Relaxed structures: Cd3Hg2SSe4

In Cd3Hg2SSe4, every Cd atom was replaced by Be, Mg or Pb. Each began in the structure of Cd3Hg2SSe4, and the atoms and the lattice relaxed within its symmetry.

Cd3Hg2SSe4 (R3m), relaxed in BEEF-vdW (VASP):
{"group": "R3m", "cell": {"a": 4.407, "c": 54.009}, "sites": [["Cd", "3a", 0, 0, 0.0016], ["Cd", "3a", 0, 0, 0.4021], ["Cd", "3a", 0, 0, 0.7971], ["Hg", "3a", 0, 0, 0.1987], ["Hg", "3a", 0, 0, 0.6007], ["S", "3a", 0, 0, 0.4501], ["Se", "3a", 0, 0, 0.0518], ["Se", "3a", 0, 0, 0.2492], ["Se", "3a", 0, 0, 0.6514], ["Se", "3a", 0, 0, 0.8473]]}

Cd3Hg2SSe4 (R3m), relaxed in r2SCAN+SOC (our DFT code):
{"group": "R3m", "cell": {"a": 4.309, "c": 52.736}, "sites": [["Cd", "3a", 0, 0, 0.2024], ["Cd", "3a", 0, 0, 0.5979], ["Cd", "3a", 0, 0, 0.9989], ["Hg", "3a", 0, 0, 0.3997], ["Hg", "3a", 0, 0, 0.8011], ["S", "3a", 0, 0, 0.5496], ["Se", "3a", 0, 0, 0.152], ["Se", "3a", 0, 0, 0.3492], ["Se", "3a", 0, 0, 0.7507], ["Se", "3a", 0, 0, 0.9485]]}

Be3Hg2SSe4 (R3m), unstable to distortion according to a learned potential, relaxed in r2SCAN (our DFT code):
{"group": "R3m", "cell": {"a": 3.835, "c": 49.42}, "sites": [["Be", "3a", 0, 0, 0.2098], ["Be", "3a", 0, 0, 0.5977], ["Be", "3a", 0, 0, 0.9907], ["Hg", "3a", 0, 0, 0.3903], ["Hg", "3a", 0, 0, 0.804], ["S", "3a", 0, 0, 0.5558], ["Se", "3a", 0, 0, 0.1656], ["Se", "3a", 0, 0, 0.338], ["Se", "3a", 0, 0, 0.7522], ["Se", "3a", 0, 0, 0.946]]}

Be3Hg2SSe4 (R3m), unstable to distortion according to a learned potential, relaxed in PBEsol (our DFT code):
{"group": "R3m", "cell": {"a": 3.806, "c": 49.083}, "sites": [["Be", "3a", 0, 0, 0.0092], ["Be", "3a", 0, 0, 0.4022], ["Be", "3a", 0, 0, 0.7899], ["Hg", "3a", 0, 0, 0.196], ["Hg", "3a", 0, 0, 0.6098], ["S", "3a", 0, 0, 0.4443], ["Se", "3a", 0, 0, 0.0541], ["Se", "3a", 0, 0, 0.2478], ["Se", "3a", 0, 0, 0.6622], ["Se", "3a", 0, 0, 0.8344]]}

Be3Hg2SSe4 (R3m), unstable to distortion according to a learned potential, relaxed in BEEF-vdW (VASP):
{"group": "R3m", "cell": {"a": 3.87, "c": 50.371}, "sites": [["Be", "3a", 0, 0, 0.2106], ["Be", "3a", 0, 0, 0.5976], ["Be", "3a", 0, 0, 0.9898], ["Hg", "3a", 0, 0, 0.3896], ["Hg", "3a", 0, 0, 0.8044], ["S", "3a", 0, 0, 0.5564], ["Se", "3a", 0, 0, 0.1668], ["Se", "3a", 0, 0, 0.3369], ["Se", "3a", 0, 0, 0.7524], ["Se", "3a", 0, 0, 0.9456]]}

Be3Hg2SSe4 (R3m), unstable to distortion according to a learned potential, relaxed in r2SCAN+SOC (our DFT code):
{"group": "R3m", "cell": {"a": 3.833, "c": 49.3}, "sites": [["Be", "3a", 0, 0, 0.0092], ["Be", "3a", 0, 0, 0.4023], ["Be", "3a", 0, 0, 0.7903], ["Hg", "3a", 0, 0, 0.1961], ["Hg", "3a", 0, 0, 0.6096], ["S", "3a", 0, 0, 0.4443], ["Se", "3a", 0, 0, 0.054], ["Se", "3a", 0, 0, 0.2478], ["Se", "3a", 0, 0, 0.6618], ["Se", "3a", 0, 0, 0.8347]]}

Be3Hg2SSe4 (R3m), unstable to distortion according to a learned potential, relaxed in HSE06 (our DFT code):
{"group": "R3m", "cell": {"a": 3.839, "c": 49.14}, "sites": [["Be", "3a", 0, 0, 0.2098], ["Be", "3a", 0, 0, 0.5977], ["Be", "3a", 0, 0, 0.9907], ["Hg", "3a", 0, 0, 0.3906], ["Hg", "3a", 0, 0, 0.8042], ["S", "3a", 0, 0, 0.5557], ["Se", "3a", 0, 0, 0.1654], ["Se", "3a", 0, 0, 0.338], ["Se", "3a", 0, 0, 0.7521], ["Se", "3a", 0, 0, 0.9459]]}

Be3Hg2SSe4 (R3m), unstable to distortion according to a learned potential, relaxed in HISS (our DFT code):
{"group": "R3m", "cell": {"a": 3.831, "c": 48.873}, "sites": [["Be", "3a", 0, 0, 0.2095], ["Be", "3a", 0, 0, 0.5977], ["Be", "3a", 0, 0, 0.9909], ["Hg", "3a", 0, 0, 0.3908], ["Hg", "3a", 0, 0, 0.8041], ["S", "3a", 0, 0, 0.5555], ["Se", "3a", 0, 0, 0.165], ["Se", "3a", 0, 0, 0.3384], ["Se", "3a", 0, 0, 0.7521], ["Se", "3a", 0, 0, 0.9459]]}

Mg3Hg2SSe4 (R3m), relaxed in r2SCAN (our DFT code):
{"group": "R3m", "cell": {"a": 4.235, "c": 51.819}, "sites": [["Hg", "3a", 0, 0, 0.3978], ["Hg", "3a", 0, 0, 0.8019], ["Mg", "3a", 0, 0, 0.2044], ["Mg", "3a", 0, 0, 0.5981], ["Mg", "3a", 0, 0, 0.9975], ["S", "3a", 0, 0, 0.5508], ["Se", "3a", 0, 0, 0.1547], ["Se", "3a", 0, 0, 0.3463], ["Se", "3a", 0, 0, 0.7507], ["Se", "3a", 0, 0, 0.9477]]}

Mg3Hg2SSe4 (R3m), relaxed in PBEsol (our DFT code):
{"group": "R3m", "cell": {"a": 4.224, "c": 51.422}, "sites": [["Hg", "3a", 0, 0, 0.3982], ["Hg", "3a", 0, 0, 0.802], ["Mg", "3a", 0, 0, 0.2043], ["Mg", "3a", 0, 0, 0.598], ["Mg", "3a", 0, 0, 0.9978], ["S", "3a", 0, 0, 0.5504], ["Se", "3a", 0, 0, 0.1542], ["Se", "3a", 0, 0, 0.3467], ["Se", "3a", 0, 0, 0.7507], ["Se", "3a", 0, 0, 0.9477]]}

Mg3Hg2SSe4 (R3m), relaxed in BEEF-vdW (VASP):
{"group": "R3m", "cell": {"a": 4.295, "c": 52.796}, "sites": [["Hg", "3a", 0, 0, 0.3971], ["Hg", "3a", 0, 0, 0.8022], ["Mg", "3a", 0, 0, 0.2051], ["Mg", "3a", 0, 0, 0.5981], ["Mg", "3a", 0, 0, 0.9968], ["S", "3a", 0, 0, 0.5513], ["Se", "3a", 0, 0, 0.1558], ["Se", "3a", 0, 0, 0.3453], ["Se", "3a", 0, 0, 0.7508], ["Se", "3a", 0, 0, 0.9474]]}

Mg3Hg2SSe4 (R3m), relaxed in r2SCAN+SOC (our DFT code):
{"group": "R3m", "cell": {"a": 4.231, "c": 51.702}, "sites": [["Hg", "3a", 0, 0, 0.398], ["Hg", "3a", 0, 0, 0.8018], ["Mg", "3a", 0, 0, 0.2043], ["Mg", "3a", 0, 0, 0.5981], ["Mg", "3a", 0, 0, 0.9977], ["S", "3a", 0, 0, 0.5507], ["Se", "3a", 0, 0, 0.1544], ["Se", "3a", 0, 0, 0.3465], ["Se", "3a", 0, 0, 0.7507], ["Se", "3a", 0, 0, 0.9478]]}

Mg3Hg2SSe4 (R3m), relaxed in HSE06 (our DFT code):
{"group": "R3m", "cell": {"a": 4.24, "c": 51.746}, "sites": [["Hg", "3a", 0, 0, 0.198], ["Hg", "3a", 0, 0, 0.6019], ["Mg", "3a", 0, 0, 0.0024], ["Mg", "3a", 0, 0, 0.4019], ["Mg", "3a", 0, 0, 0.7957], ["S", "3a", 0, 0, 0.4493], ["Se", "3a", 0, 0, 0.0523], ["Se", "3a", 0, 0, 0.2493], ["Se", "3a", 0, 0, 0.6535], ["Se", "3a", 0, 0, 0.8456]]}

Mg3Hg2SSe4 (R3m), relaxed in HISS (our DFT code):
{"group": "R3m", "cell": {"a": 4.222, "c": 51.503}, "sites": [["Hg", "3a", 0, 0, 0.1981], ["Hg", "3a", 0, 0, 0.6017], ["Mg", "3a", 0, 0, 0.0022], ["Mg", "3a", 0, 0, 0.4019], ["Mg", "3a", 0, 0, 0.7959], ["S", "3a", 0, 0, 0.4494], ["Se", "3a", 0, 0, 0.0522], ["Se", "3a", 0, 0, 0.2494], ["Se", "3a", 0, 0, 0.6532], ["Se", "3a", 0, 0, 0.8459]]}

Pb3Hg2SSe4 (R3m), unstable to distortion according to a learned potential, relaxed in r2SCAN (our DFT code):
{"group": "R3m", "cell": {"a": 4.355, "c": 62.621}, "sites": [["Hg", "3a", 0, 0, 0.4053], ["Hg", "3a", 0, 0, 0.7953], ["Pb", "3a", 0, 0, 0.0048], ["Pb", "3a", 0, 0, 0.1938], ["Pb", "3a", 0, 0, 0.597], ["S", "3a", 0, 0, 0.5471], ["Se", "3a", 0, 0, 0.142], ["Se", "3a", 0, 0, 0.3605], ["Se", "3a", 0, 0, 0.751], ["Se", "3a", 0, 0, 0.9533]]}

Pb3Hg2SSe4 (R3m), unstable to distortion according to a learned potential, relaxed in PBEsol (our DFT code):
{"group": "R3m", "cell": {"a": 4.333, "c": 61.35}, "sites": [["Hg", "3a", 0, 0, 0.405], ["Hg", "3a", 0, 0, 0.7955], ["Pb", "3a", 0, 0, 0.0042], ["Pb", "3a", 0, 0, 0.1939], ["Pb", "3a", 0, 0, 0.5966], ["S", "3a", 0, 0, 0.5474], ["Se", "3a", 0, 0, 0.1425], ["Se", "3a", 0, 0, 0.3602], ["Se", "3a", 0, 0, 0.7512], ["Se", "3a", 0, 0, 0.9534]]}

Pb3Hg2SSe4 (R3m), unstable to distortion according to a learned potential, relaxed in BEEF-vdW (VASP):
{"group": "R3m", "cell": {"a": 4.484, "c": 62.959}, "sites": [["Hg", "3a", 0, 0, 0.2039], ["Hg", "3a", 0, 0, 0.5951], ["Pb", "3a", 0, 0, 0.4031], ["Pb", "3a", 0, 0, 0.8053], ["Pb", "3a", 0, 0, 0.9959], ["S", "3a", 0, 0, 0.4528], ["Se", "3a", 0, 0, 0.0473], ["Se", "3a", 0, 0, 0.249], ["Se", "3a", 0, 0, 0.6407], ["Se", "3a", 0, 0, 0.8569]]}

Pb3Hg2SSe4 (R3m), unstable to distortion according to a learned potential, relaxed in r2SCAN+SOC (our DFT code):
{"group": "R3m", "cell": {"a": 4.324, "c": 63.226}, "sites": [["Hg", "3a", 0, 0, 0.205], ["Hg", "3a", 0, 0, 0.5945], ["Pb", "3a", 0, 0, 0.4029], ["Pb", "3a", 0, 0, 0.8064], ["Pb", "3a", 0, 0, 0.9948], ["S", "3a", 0, 0, 0.4531], ["Se", "3a", 0, 0, 0.0466], ["Se", "3a", 0, 0, 0.249], ["Se", "3a", 0, 0, 0.6391], ["Se", "3a", 0, 0, 0.8586]]}

Pb3Hg2SSe4 (R3m), unstable to distortion according to a learned potential, relaxed in HSE06 (our DFT code):
{"group": "R3m", "cell": {"a": 4.366, "c": 62.614}, "sites": [["Hg", "3a", 0, 0, 0.4055], ["Hg", "3a", 0, 0, 0.7954], ["Pb", "3a", 0, 0, 0.005], ["Pb", "3a", 0, 0, 0.194], ["Pb", "3a", 0, 0, 0.5972], ["S", "3a", 0, 0, 0.5469], ["Se", "3a", 0, 0, 0.1417], ["Se", "3a", 0, 0, 0.3604], ["Se", "3a", 0, 0, 0.7509], ["Se", "3a", 0, 0, 0.9531]]}

Pb3Hg2SSe4 (R3m), unstable to distortion according to a learned potential, relaxed in HISS (our DFT code):
{"group": "R3m", "cell": {"a": 4.323, "c": 62.817}, "sites": [["Hg", "3a", 0, 0, 0.4057], ["Hg", "3a", 0, 0, 0.7951], ["Pb", "3a", 0, 0, 0.0054], ["Pb", "3a", 0, 0, 0.1938], ["Pb", "3a", 0, 0, 0.5973], ["S", "3a", 0, 0, 0.5467], ["Se", "3a", 0, 0, 0.1411], ["Se", "3a", 0, 0, 0.3609], ["Se", "3a", 0, 0, 0.7508], ["Se", "3a", 0, 0, 0.9533]]}

Pb3Hg2SSe4 (R3m), held on the lattice of Cd3Hg2SSe4, relaxed in r2SCAN (our DFT code):
{"group": "R3m", "cell": {"a": 4.315, "c": 52.837}, "sites": [["Hg", "3a", 0, 0, 0.4117], ["Hg", "3a", 0, 0, 0.8094], ["Pb", "3a", 0, 0, 0.0054], ["Pb", "3a", 0, 0, 0.1884], ["Pb", "3a", 0, 0, 0.5936], ["S", "3a", 0, 0, 0.5414], ["Se", "3a", 0, 0, 0.1315], ["Se", "3a", 0, 0, 0.3621], ["Se", "3a", 0, 0, 0.7551], ["Se", "3a", 0, 0, 0.9515]]}

Pb3Hg2SSe4 (R3m), held on the lattice of Cd3Hg2SSe4, relaxed in PBEsol (our DFT code):
{"group": "R3m", "cell": {"a": 4.28, "c": 52.39}, "sites": [["Hg", "3a", 0, 0, 0.4119], ["Hg", "3a", 0, 0, 0.811], ["Pb", "3a", 0, 0, 0.0052], ["Pb", "3a", 0, 0, 0.1874], ["Pb", "3a", 0, 0, 0.593], ["S", "3a", 0, 0, 0.5414], ["Se", "3a", 0, 0, 0.1299], ["Se", "3a", 0, 0, 0.3622], ["Se", "3a", 0, 0, 0.7564], ["Se", "3a", 0, 0, 0.9515]]}

Pb3Hg2SSe4 (R3m), held on the lattice of Cd3Hg2SSe4, relaxed in BEEF-vdW (VASP):
{"group": "R3m", "cell": {"a": 4.407, "c": 54.007}, "sites": [["Hg", "3a", 0, 0, 0.4109], ["Hg", "3a", 0, 0, 0.8103], ["Pb", "3a", 0, 0, 0.0049], ["Pb", "3a", 0, 0, 0.1889], ["Pb", "3a", 0, 0, 0.5935], ["S", "3a", 0, 0, 0.5415], ["Se", "3a", 0, 0, 0.1319], ["Se", "3a", 0, 0, 0.3613], ["Se", "3a", 0, 0, 0.7558], ["Se", "3a", 0, 0, 0.951]]}

Pb3Hg2SSe4 (R3m), held on the lattice of Cd3Hg2SSe4, relaxed in r2SCAN+SOC (our DFT code):
{"group": "R3m", "cell": {"a": 4.309, "c": 52.735}, "sites": [["Hg", "3a", 0, 0, 0.1909], ["Hg", "3a", 0, 0, 0.5883], ["Pb", "3a", 0, 0, 0.4063], ["Pb", "3a", 0, 0, 0.8115], ["Pb", "3a", 0, 0, 0.9945], ["S", "3a", 0, 0, 0.4586], ["Se", "3a", 0, 0, 0.0484], ["Se", "3a", 0, 0, 0.2452], ["Se", "3a", 0, 0, 0.6378], ["Se", "3a", 0, 0, 0.8686]]}

Pb3Hg2SSe4 (R3m), held on the lattice of Cd3Hg2SSe4, relaxed in HSE06 (our DFT code):
{"group": "R3m", "cell": {"a": 4.318, "c": 52.875}, "sites": [["Hg", "3a", 0, 0, 0.4113], ["Hg", "3a", 0, 0, 0.8083], ["Pb", "3a", 0, 0, 0.0055], ["Pb", "3a", 0, 0, 0.189], ["Pb", "3a", 0, 0, 0.5939], ["S", "3a", 0, 0, 0.5415], ["Se", "3a", 0, 0, 0.1323], ["Se", "3a", 0, 0, 0.3619], ["Se", "3a", 0, 0, 0.755], ["Se", "3a", 0, 0, 0.9515]]}

Pb3Hg2SSe4 (R3m), held on the lattice of Cd3Hg2SSe4, relaxed in HISS (our DFT code):
{"group": "R3m", "cell": {"a": 4.29, "c": 52.538}, "sites": [["Hg", "3a", 0, 0, 0.4113], ["Hg", "3a", 0, 0, 0.8079], ["Pb", "3a", 0, 0, 0.0056], ["Pb", "3a", 0, 0, 0.1891], ["Pb", "3a", 0, 0, 0.5939], ["S", "3a", 0, 0, 0.5415], ["Se", "3a", 0, 0, 0.1325], ["Se", "3a", 0, 0, 0.3619], ["Se", "3a", 0, 0, 0.7548], ["Se", "3a", 0, 0, 0.9515]]}
